CoNiCu (C2)

The starting structure is that of Ni (Fm-3m), with 1/3 of the Ni replaced by Co and 1/3 of the Ni replaced by Cu in one ordered arrangement.

Structure relaxed by PBEsol in the program VASP. Also run on that structure: r2SCAN+rVV10 (VASP). Relaxed separately: the machine-learned potential MACE-MPA-0.

Computing times, on virtual CPUs of a shared server
Method | k-points | One run
PBEsol (VASP) | 10×10×9 | 2.8 min on 8 CPUs
r2SCAN+rVV10 (VASP) | 10×10×9 | 15 min on 12 CPUs
MACE-MPA-0 | n/a | under 1 s on 1 CPU
One run is the wall time to compute the 6-atom cell from scratch, at fixed geometry with those k-points, plus any analysis of its bands, orbitals and charges, which differs between methods.

The density of states is a broadened average over interpolated bands, and can be 20% or more from the value at the Fermi level itself. Bulk CoNiCu was computed with parallel spins. At its relaxed geometry under PBEsol, one antiparallel start ends about 95 meV per magnetic atom higher, and no other order was tried.

{"space_group": "C2 (No. 5)", "abc_angstrom": [4.279, 7.427, 4.274], "angles": [90, 109.17, 90], "sites": [["Co", "2b", 0, 0.5069, 0.5], ["Co", "2a", 0, 0.6613, 0], ["Ni", "2a", 0, 0.9965, 0], ["Ni", "2b", 0, 0.8353, 0.5], ["Cu", "2b", 0, 0.1686, 0.5], ["Cu", "2a", 0, 0.3313, 0]]}

At 0 K, MACE-MPA-0 finds no imaginary vibration in a supercell of 48 atoms. In PBEsol it is unstable against its elements.

Property | PBEsol | MACE-MPA-0 | r2SCAN+rVV10
Formation energy (eV/atom) | 0.092 | 0.087 | n/a
Spin moment per atom (μB) | 0.72 | n/a | 0.83
Volume per atom (Å³) | 10.69 | 11.26 | n/a
Bulk modulus (GPa) | n/a | 177 | n/a
Density of states at E_F (states/eV per atom) | 1.20 | n/a | 0.90

It has no band gap in PBEsol, and the states at the Fermi level are mainly Co d and Ni d.